Relaxed structures: HfTi5N5

In HfTi5N5, one N atom in 15 (site 1 of 3) was replaced by C or O. All runs used one cell of 33 atoms, in which the atoms and the lattice relaxed.

HfTi5N5 (P-1), relaxed in r2SCAN (our DFT code):
{"group": "P-1", "cell": {"a": 4.312, "b": 5.259, "c": 6.043, "alpha": 106.88, "beta": 90.01, "gamma": 114.18}, "sites": [["Hf", "1a", 0, 0, 0], ["N", "1d", 0.5, 0, 0], ["N", "2i", 0.1683, 0.3365, 0.8297], ["N", "2i", 0.1684, 0.3367, 0.3399], ["Ti", "1b", 0, 0, 0.5], ["Ti", "2i", 0.3231, 0.6461, 0.6659], ["Ti", "2i", 0.3274, 0.6549, 0.1602]]}

HfTi5N5 (P-1), relaxed in PBEsol (our DFT code):
{"group": "P-1", "cell": {"a": 4.277, "b": 5.226, "c": 6.013, "alpha": 106.88, "beta": 90.02, "gamma": 114.14}, "sites": [["Hf", "1a", 0, 0, 0], ["N", "1d", 0.5, 0, 0], ["N", "2i", 0.1683, 0.3366, 0.829], ["N", "2i", 0.1688, 0.3374, 0.3408], ["Ti", "1b", 0, 0, 0.5], ["Ti", "2i", 0.3228, 0.6456, 0.6667], ["Ti", "2i", 0.3268, 0.6536, 0.1584]]}

HfTi5N5 (P-1), relaxed in GAM (VASP):
{"group": "P-1", "cell": {"a": 4.341, "b": 5.284, "c": 6.071, "alpha": 106.84, "beta": 90.0, "gamma": 114.24}, "sites": [["Hf", "1a", 0, 0, 0], ["N", "1d", 0.5, 0, 0], ["N", "2i", 0.168, 0.3361, 0.3397], ["N", "2i", 0.1688, 0.3374, 0.8301], ["Ti", "1b", 0, 0, 0.5], ["Ti", "2i", 0.3242, 0.6483, 0.6657], ["Ti", "2i", 0.3282, 0.6565, 0.1615]]}

HfTi5N5 (started in P-1), relaxed in HSE06 (our DFT code):
{"group": "C2/m", "cell": {"a": 9.525, "b": 4.311, "c": 6.005, "beta": 108.61}, "sites": [["Hf", "2a", 0, 0, 0], ["N", "2b", 0, 0.5, 0], ["N", "4i", 0.1684, 0, 0.8285], ["N", "4i", 0.1688, 0, 0.3418], ["Ti", "2c", 0, 0, 0.5], ["Ti", "4i", 0.1734, 0.5, 0.8398], ["Ti", "4i", 0.1764, 0.5, 0.3331]]}

C substituting for N (site 1 of 3) in HfTi5N5 (P-1), 1 in 15, relaxed in r2SCAN (our DFT code):
{"group": "P-1", "cell": {"a": 6.765, "b": 7.434, "c": 8.076, "alpha": 108.33, "beta": 90.28, "gamma": 110.85}, "sites": [["C", "1h", 0.5, 0.5, 0.5], ["Hf", "1a", 0, 0, 0], ["Hf", "2i", 0.3334, 0.3323, 0.6673], ["N", "2i", 0.0501, 0.3901, 0.6122], ["N", "2i", 0.1108, 0.2819, 0.2247], ["N", "2i", 0.166, 0.1658, 0.8341], ["N", "2i", 0.2207, 0.0502, 0.4414], ["N", "2i", 0.2811, 0.9406, 0.0546], ["N", "2i", 0.3842, 0.7256, 0.2769], ["N", "2i", 0.4449, 0.615, 0.893], ["Ti", "1f", 0.5, 0, 0.5], ["Ti", "2i", 0.0473, 0.887, 0.6072], ["Ti", "2i", 0.122, 0.7882, 0.2318], ["Ti", "2i", 0.1663, 0.665, 0.8323], ["Ti", "2i", 0.2139, 0.5449, 0.4349], ["Ti", "2i", 0.2858, 0.4456, 0.0591], ["Ti", "2i", 0.3811, 0.2238, 0.276], ["Ti", "2i", 0.4547, 0.12, 0.8996]]}

C substituting for N (site 1 of 3) in HfTi5N5 (P-1), 1 in 15, relaxed in PBEsol (our DFT code):
{"group": "P-1", "cell": {"a": 6.73, "b": 7.389, "c": 8.015, "alpha": 108.2, "beta": 90.2, "gamma": 111.0}, "sites": [["C", "1h", 0.5, 0.5, 0.5], ["Hf", "1a", 0, 0, 0], ["Hf", "2i", 0.3332, 0.3322, 0.6675], ["N", "2i", 0.0499, 0.3906, 0.6121], ["N", "2i", 0.1109, 0.2825, 0.2252], ["N", "2i", 0.1661, 0.166, 0.834], ["N", "2i", 0.2211, 0.0499, 0.4412], ["N", "2i", 0.2817, 0.9404, 0.0545], ["N", "2i", 0.3837, 0.7257, 0.2771], ["N", "2i", 0.4448, 0.6155, 0.893], ["Ti", "1f", 0.5, 0, 0.5], ["Ti", "2i", 0.0459, 0.8876, 0.6072], ["Ti", "2i", 0.1221, 0.7888, 0.2324], ["Ti", "2i", 0.1665, 0.6654, 0.8323], ["Ti", "2i", 0.2134, 0.5444, 0.4344], ["Ti", "2i", 0.2871, 0.4451, 0.0592], ["Ti", "2i", 0.3799, 0.2236, 0.2755], ["Ti", "2i", 0.455, 0.1209, 0.9001]]}

C substituting for N (site 1 of 3) in HfTi5N5 (P-1), 1 in 15, relaxed in GAM (VASP):
{"group": "P-1", "cell": {"a": 6.795, "b": 7.47, "c": 8.118, "alpha": 108.44, "beta": 90.33, "gamma": 110.8}, "sites": [["C", "1h", 0.5, 0.5, 0.5], ["Hf", "1a", 0, 0, 0], ["Hf", "2i", 0.3339, 0.3326, 0.6668], ["N", "2i", 0.0499, 0.3903, 0.6126], ["N", "2i", 0.1113, 0.2822, 0.2251], ["N", "2i", 0.1659, 0.1661, 0.8342], ["N", "2i", 0.22, 0.0496, 0.4411], ["N", "2i", 0.2807, 0.9405, 0.0545], ["N", "2i", 0.3843, 0.7258, 0.2769], ["N", "2i", 0.4454, 0.6152, 0.8935], ["Ti", "1f", 0.5, 0, 0.5], ["Ti", "2i", 0.0478, 0.8863, 0.6074], ["Ti", "2i", 0.1211, 0.7871, 0.2306], ["Ti", "2i", 0.167, 0.6651, 0.8314], ["Ti", "2i", 0.2164, 0.546, 0.4367], ["Ti", "2i", 0.285, 0.4457, 0.0592], ["Ti", "2i", 0.3831, 0.225, 0.2775], ["Ti", "2i", 0.4534, 0.1184, 0.8985]]}

C substituting for N (site 1 of 3) in HfTi5N5 (P-1), 1 in 15, relaxed in HSE06 (our DFT code):
{"group": "P-1", "cell": {"a": 6.723, "b": 7.4, "c": 8.055, "alpha": 108.6, "beta": 90.5, "gamma": 110.61}, "sites": [["C", "1h", 0.5, 0.5, 0.5], ["Hf", "1a", 0, 0, 0], ["Hf", "2i", 0.3336, 0.3324, 0.6673], ["N", "2i", 0.0493, 0.3907, 0.6124], ["N", "2i", 0.1107, 0.283, 0.2254], ["N", "2i", 0.1662, 0.1657, 0.834], ["N", "2i", 0.2207, 0.0491, 0.4407], ["N", "2i", 0.282, 0.9399, 0.0544], ["N", "2i", 0.3832, 0.7263, 0.277], ["N", "2i", 0.445, 0.616, 0.8936], ["Ti", "1f", 0.5, 0, 0.5], ["Ti", "2i", 0.0468, 0.8866, 0.6067], ["Ti", "2i", 0.121, 0.7878, 0.2314], ["Ti", "2i", 0.1661, 0.6649, 0.8324], ["Ti", "2i", 0.2145, 0.5453, 0.4354], ["Ti", "2i", 0.2863, 0.4463, 0.0595], ["Ti", "2i", 0.3805, 0.2234, 0.2755], ["Ti", "2i", 0.4539, 0.1199, 0.8993]]}

O substituting for N (site 1 of 3) in HfTi5N5 (P-1), 1 in 15, relaxed in r2SCAN (our DFT code):
{"group": "P-1", "cell": {"a": 6.795, "b": 7.426, "c": 8.032, "alpha": 72.14, "beta": 89.79, "gamma": 68.59}, "sites": [["Hf", "1a", 0, 0, 0], ["Hf", "2i", 0.3305, 0.6685, 0.6692], ["N", "2i", 0.0562, 0.607, 0.6118], ["N", "2i", 0.1121, 0.7189, 0.225], ["N", "2i", 0.1674, 0.8329, 0.833], ["N", "2i", 0.2237, 0.9469, 0.442], ["N", "2i", 0.2804, 0.0585, 0.0545], ["N", "2i", 0.3863, 0.2764, 0.2802], ["N", "2i", 0.4449, 0.3851, 0.89], ["O", "1h", 0.5, 0.5, 0.5], ["Ti", "1f", 0.5, 0, 0.5], ["Ti", "2i", 0.0449, 0.1124, 0.6072], ["Ti", "2i", 0.1221, 0.2138, 0.234], ["Ti", "2i", 0.1694, 0.3307, 0.8344], ["Ti", "2i", 0.2015, 0.4533, 0.432], ["Ti", "2i", 0.2876, 0.5536, 0.0606], ["Ti", "2i", 0.3783, 0.7889, 0.267], ["Ti", "2i", 0.4571, 0.877, 0.899]]}

O substituting for N (site 1 of 3) in HfTi5N5 (P-1), 1 in 15, relaxed in PBEsol (our DFT code):
{"group": "P-1", "cell": {"a": 6.751, "b": 7.382, "c": 7.979, "alpha": 72.17, "beta": 89.82, "gamma": 68.57}, "sites": [["Hf", "1a", 0, 0, 0], ["Hf", "2i", 0.3309, 0.6684, 0.6689], ["N", "2i", 0.055, 0.6069, 0.6118], ["N", "2i", 0.1115, 0.7182, 0.2252], ["N", "2i", 0.1672, 0.8329, 0.833], ["N", "2i", 0.2237, 0.9477, 0.4416], ["N", "2i", 0.2813, 0.0586, 0.0546], ["N", "2i", 0.3854, 0.2759, 0.2798], ["N", "2i", 0.4446, 0.3845, 0.8906], ["O", "1h", 0.5, 0.5, 0.5], ["Ti", "1f", 0.5, 0, 0.5], ["Ti", "2i", 0.0442, 0.1121, 0.6071], ["Ti", "2i", 0.122, 0.2128, 0.2341], ["Ti", "2i", 0.1692, 0.3309, 0.834], ["Ti", "2i", 0.2024, 0.4539, 0.4316], ["Ti", "2i", 0.2885, 0.554, 0.0606], ["Ti", "2i", 0.3769, 0.7876, 0.2674], ["Ti", "2i", 0.4567, 0.8765, 0.8995]]}

O substituting for N (site 1 of 3) in HfTi5N5 (P-1), 1 in 15, relaxed in GAM (VASP):
{"group": "P-1", "cell": {"a": 6.832, "b": 7.47, "c": 8.08, "alpha": 72.05, "beta": 89.84, "gamma": 68.62}, "sites": [["Hf", "1a", 0, 0, 0], ["Hf", "2i", 0.3301, 0.6688, 0.6697], ["N", "2i", 0.0575, 0.6063, 0.6117], ["N", "2i", 0.1134, 0.7186, 0.2257], ["N", "2i", 0.1676, 0.833, 0.8328], ["N", "2i", 0.2237, 0.9462, 0.4415], ["N", "2i", 0.2799, 0.0587, 0.0541], ["N", "2i", 0.3869, 0.2765, 0.2811], ["N", "2i", 0.4457, 0.3849, 0.8896], ["O", "1h", 0.5, 0.5, 0.5], ["Ti", "1f", 0.5, 0, 0.5], ["Ti", "2i", 0.0469, 0.1118, 0.6077], ["Ti", "2i", 0.1209, 0.2153, 0.2328], ["Ti", "2i", 0.1685, 0.3308, 0.8351], ["Ti", "2i", 0.2016, 0.4516, 0.4328], ["Ti", "2i", 0.2859, 0.5534, 0.0597], ["Ti", "2i", 0.379, 0.7902, 0.2663], ["Ti", "2i", 0.4564, 0.8777, 0.8977]]}

O substituting for N (site 1 of 3) in HfTi5N5 (P-1), 1 in 15, relaxed in HSE06 (our DFT code):
{"group": "P-1", "cell": {"a": 6.759, "b": 7.394, "c": 8.0, "alpha": 72.08, "beta": 89.9, "gamma": 68.64}, "sites": [["Hf", "1a", 0, 0, 0], ["Hf", "2i", 0.3311, 0.6675, 0.6685], ["N", "2i", 0.0559, 0.6062, 0.6123], ["N", "2i", 0.1116, 0.7182, 0.2254], ["N", "2i", 0.1679, 0.8331, 0.8328], ["N", "2i", 0.224, 0.9479, 0.4415], ["N", "2i", 0.281, 0.0596, 0.0543], ["N", "2i", 0.3855, 0.2759, 0.2805], ["N", "2i", 0.4448, 0.3841, 0.8907], ["O", "1h", 0.5, 0.5, 0.5], ["Ti", "1f", 0.5, 0, 0.5], ["Ti", "2i", 0.0435, 0.112, 0.6065], ["Ti", "2i", 0.1209, 0.2147, 0.2353], ["Ti", "2i", 0.1704, 0.3297, 0.8355], ["Ti", "2i", 0.1996, 0.4547, 0.432], ["Ti", "2i", 0.2894, 0.553, 0.0609], ["Ti", "2i", 0.377, 0.7904, 0.2652], ["Ti", "2i", 0.4568, 0.8761, 0.8988]]}
